Relaxed structures: Hf2TiGeO8

One point defect at a time was put into Hf2TiGeO8: O vacancy (next to 1 Hf and 2 Ti); Hf vacancy (site 1 of 2). The perfect cell has 36 atoms. Its lattice was held, and the atoms relaxed.

Hf2TiGeO8 (Pmmm), relaxed in r2SCAN:
{"group": "Pmmm", "cell": {"a": 3.075, "b": 6.567, "c": 6.668}, "sites": [["Ge", "1e", 0, 0.5, 0], ["Hf", "1b", 0.5, 0, 0], ["Hf", "1h", 0.5, 0.5, 0.5], ["O", "2m", 0, 0.2107, 0], ["O", "2n", 0, 0.295, 0.5], ["O", "2s", 0.5, 0, 0.3125], ["O", "2t", 0.5, 0.5, 0.1834], ["Ti", "1c", 0, 0, 0.5]]}

Hf2TiGeO8 (Pmmm), relaxed in PBEsol:
{"group": "Pmmm", "cell": {"a": 3.068, "b": 6.573, "c": 6.662}, "sites": [["Ge", "1e", 0, 0.5, 0], ["Hf", "1b", 0.5, 0, 0], ["Hf", "1h", 0.5, 0.5, 0.5], ["O", "2m", 0, 0.2097, 0], ["O", "2n", 0, 0.295, 0.5], ["O", "2s", 0.5, 0, 0.3127], ["O", "2t", 0.5, 0.5, 0.1842], ["Ti", "1c", 0, 0, 0.5]]}

Hf2TiGeO8 (Pmmm), relaxed in r2SCAN+D3(BJ):
{"group": "Pmmm", "cell": {"a": 3.07, "b": 6.551, "c": 6.651}, "sites": [["Ge", "1e", 0, 0.5, 0], ["Hf", "1b", 0.5, 0, 0], ["Hf", "1h", 0.5, 0.5, 0.5], ["O", "2m", 0, 0.2109, 0], ["O", "2n", 0, 0.2949, 0.5], ["O", "2s", 0.5, 0, 0.3124], ["O", "2t", 0.5, 0.5, 0.1835], ["Ti", "1c", 0, 0, 0.5]]}

A neutral O vacancy (next to 1 Hf and 2 Ti) in Hf2TiGeO8 (Pmmm), 36-atom cell, spin-polarized, relaxed in r2SCAN:
{"group": "Pmm2", "cell": {"a": 6.567, "b": 9.224, "c": 6.668}, "sites": [["Ge", "1d", 0.5, 0.5, 0.9995], ["Ge", "2h", 0.5, 0.1653, 0.9991], ["Hf", "1a", 0, 0, 0.0661], ["Hf", "1c", 0.5, 0, 0.5043], ["Hf", "2g", 0, 0.3331, 0.9839], ["Hf", "2h", 0.5, 0.3332, 0.501], ["O", "1a", 0, 0, 0.3574], ["O", "1c", 0.5, 0, 0.1864], ["O", "1c", 0.5, 0, 0.8181], ["O", "2f", 0.2122, 0.5, 0.9945], ["O", "2f", 0.2977, 0.5, 0.4979], ["O", "2g", 0, 0.3333, 0.6853], ["O", "2g", 0, 0.3378, 0.2931], ["O", "2h", 0.5, 0.3284, 0.1837], ["O", "2h", 0.5, 0.3301, 0.817], ["O", "4i", 0.2053, 0.1598, 0.9965], ["O", "4i", 0.2915, 0.1653, 0.5076], ["Ti", "1b", 0, 0.5, 0.4954], ["Ti", "2g", 0, 0.1954, 0.4791]]}

A neutral O vacancy (next to 1 Hf and 2 Ti) in Hf2TiGeO8 (Pmmm), 36-atom cell, spin-polarized, relaxed in PBEsol:
{"group": "Pmm2", "cell": {"a": 6.573, "b": 9.203, "c": 6.662}, "sites": [["Ge", "1d", 0.5, 0.5, 0.9999], ["Ge", "2h", 0.5, 0.1654, 0.9992], ["Hf", "1a", 0, 0, 0.0679], ["Hf", "1c", 0.5, 0, 0.504], ["Hf", "2g", 0, 0.333, 0.9841], ["Hf", "2h", 0.5, 0.3332, 0.5009], ["O", "1a", 0, 0, 0.3598], ["O", "1c", 0.5, 0, 0.1872], ["O", "1c", 0.5, 0, 0.8169], ["O", "2f", 0.211, 0.5, 0.994], ["O", "2f", 0.2971, 0.5, 0.4983], ["O", "2g", 0, 0.3343, 0.6843], ["O", "2g", 0, 0.3407, 0.2938], ["O", "2h", 0.5, 0.3286, 0.1848], ["O", "2h", 0.5, 0.3298, 0.816], ["O", "4i", 0.2041, 0.1598, 0.9969], ["O", "4i", 0.2911, 0.1655, 0.5065], ["Ti", "1b", 0, 0.5, 0.4972], ["Ti", "2g", 0, 0.196, 0.4777]]}

A neutral O vacancy (next to 1 Hf and 2 Ti) in Hf2TiGeO8 (Pmmm), 36-atom cell, spin-polarized, relaxed in r2SCAN+D3(BJ):
{"group": "Pmm2", "cell": {"a": 6.551, "b": 9.21, "c": 6.651}, "sites": [["Ge", "1d", 0.5, 0.5, 0.9996], ["Ge", "2h", 0.5, 0.1653, 0.9989], ["Hf", "1a", 0, 0, 0.0657], ["Hf", "1c", 0.5, 0, 0.5043], ["Hf", "2g", 0, 0.3331, 0.984], ["Hf", "2h", 0.5, 0.3332, 0.501], ["O", "1a", 0, 0, 0.3576], ["O", "1c", 0.5, 0, 0.1864], ["O", "1c", 0.5, 0, 0.8181], ["O", "2f", 0.2125, 0.5, 0.9948], ["O", "2f", 0.2976, 0.5, 0.4976], ["O", "2g", 0, 0.3336, 0.6853], ["O", "2g", 0, 0.3377, 0.2929], ["O", "2h", 0.5, 0.3282, 0.1838], ["O", "2h", 0.5, 0.3303, 0.817], ["O", "4i", 0.2055, 0.1597, 0.996], ["O", "4i", 0.2913, 0.1652, 0.5081], ["Ti", "1b", 0, 0.5, 0.4952], ["Ti", "2g", 0, 0.1951, 0.4793]]}

A neutral Hf vacancy (site 1 of 2) in Hf2TiGeO8 (Pmmm), 36-atom cell, spin-polarized, relaxed in r2SCAN:
{"group": "Pmmm", "cell": {"a": 6.567, "b": 6.668, "c": 9.224}, "sites": [["Ge", "1d", 0.5, 0, 0.5], ["Ge", "2s", 0.5, 0, 0.1598], ["Hf", "1f", 0.5, 0.5, 0], ["Hf", "2q", 0, 0, 0.3184], ["Hf", "2t", 0.5, 0.5, 0.3339], ["O", "2j", 0.2114, 0, 0.5], ["O", "2l", 0.2943, 0.5, 0.5], ["O", "2m", 0, 0.3362, 0], ["O", "2o", 0.5, 0.1855, 0], ["O", "4u", 0, 0.3121, 0.3357], ["O", "4v", 0.5, 0.1851, 0.3379], ["O", "4w", 0.23, 0, 0.1788], ["O", "4x", 0.2967, 0.5, 0.1685], ["Ti", "1g", 0, 0.5, 0.5], ["Ti", "2r", 0, 0.5, 0.1743]]}

A neutral Hf vacancy (site 1 of 2) in Hf2TiGeO8 (Pmmm), 36-atom cell, spin-polarized, relaxed in PBEsol:
{"group": "Pmmm", "cell": {"a": 6.573, "b": 6.662, "c": 9.203}, "sites": [["Ge", "1d", 0.5, 0, 0.5], ["Ge", "2s", 0.5, 0, 0.1617], ["Hf", "1f", 0.5, 0.5, 0], ["Hf", "2q", 0, 0, 0.3186], ["Hf", "2t", 0.5, 0.5, 0.3338], ["O", "2j", 0.2094, 0, 0.5], ["O", "2l", 0.294, 0.5, 0.5], ["O", "2m", 0, 0.3357, 0], ["O", "2o", 0.5, 0.1863, 0], ["O", "4u", 0, 0.3123, 0.3356], ["O", "4v", 0.5, 0.1861, 0.3378], ["O", "4w", 0.2286, 0, 0.178], ["O", "4x", 0.2966, 0.5, 0.1683], ["Ti", "1g", 0, 0.5, 0.5], ["Ti", "2r", 0, 0.5, 0.1731]]}

A neutral Hf vacancy (site 1 of 2) in Hf2TiGeO8 (Pmmm), 36-atom cell, spin-polarized, relaxed in r2SCAN+D3(BJ):
{"group": "Pmmm", "cell": {"a": 6.551, "b": 6.651, "c": 9.21}, "sites": [["Ge", "1d", 0.5, 0, 0.5], ["Ge", "2s", 0.5, 0, 0.16], ["Hf", "1f", 0.5, 0.5, 0], ["Hf", "2q", 0, 0, 0.3183], ["Hf", "2t", 0.5, 0.5, 0.3338], ["O", "2j", 0.2115, 0, 0.5], ["O", "2l", 0.2942, 0.5, 0.5], ["O", "2m", 0, 0.3356, 0], ["O", "2o", 0.5, 0.1856, 0], ["O", "4u", 0, 0.312, 0.3357], ["O", "4v", 0.5, 0.1851, 0.3375], ["O", "4w", 0.2294, 0, 0.1778], ["O", "4x", 0.2966, 0.5, 0.1685], ["Ti", "1g", 0, 0.5, 0.5], ["Ti", "2r", 0, 0.5, 0.1742]]}
